Crystal record: Na3PS2Se2 (C2)

This crystal was built from Li3PS2Se2 (C2; itself made from Li3PS4 by substitution) by replacing Li by Na.

The DFT code relaxed the cell in PBEsol, with the DFT code's soft PAW datasets, plane waves to 420 eV, Gaussian smearing of 0.02 eV. That geometry also served for the hybrid HSE06+D4. A copy was also relaxed with the machine-learned potential PET-OMat-S.

Computing times, on virtual CPUs of a shared Intel Xeon (Granite Rapids) server
Method | k-points | One run
PBEsol | 5×5×5 | 1.8 min on 1 CPU
r2SCAN | 5×5×5 | 89 s on 1 CPU
HSE06+D4 | 3×3×3 | 4 min on 1 CPU
PET-OMat-S | n/a | under 1 s on 1 CPU
One run is the wall time to compute the 8-atom cell from scratch, at fixed geometry with those k-points, plus any analysis of its bands, orbitals and charges, which differs between methods.

An atom moved by 0.8 Å as the cell relaxed, so its bonds may not be those that it was built with. The cell's proportions changed by 78% as it relaxed. A machine-learned potential finds that this structure, once disturbed, distorts and gains at least 26 meV per atom. The HSE06+D4 k-mesh misses a band edge, which was reached by a step of 0.74 eV along the PBEsol bands. The formation energy's elemental references include orthorhombic P and the S8 molecule.

The crystal is monoclinic, C2 (No. 5), with a = 10.036 Å, b = 7.361 Å, c = 7.284 Å, β = 132.9°. Its sites are Na 2b (0, 0.986, 1/2), 4c (0.0169, 0.499, 0.764); P 2a (0, 0.996, 0); S 4c (0.3467, 0.337, 0.027); Se 4c (0.1831, 0.173, 0.337).

Method | Band gap (eV) | Formation energy (eV/atom) | Volume per atom (Å³) | Harmonic-mean electron mass (m_e)
PBEsol | 1.71 | −0.793 | 24.65 | 0.706
HSE06+D4 | 2.83 | n/a | n/a | n/a
PET-OMat-S | n/a | −0.802 | 25.83 | n/a

In PBEsol the gap is direct; the valence edge is mainly Se p and S p; the conduction edge is mainly Se p, P s and S p.

A sample of this composition has been made, with a cell that fits I-43m (Bo et al., 2016).

At 0 K, PBEsol finds a vibration that is very soft or unstable.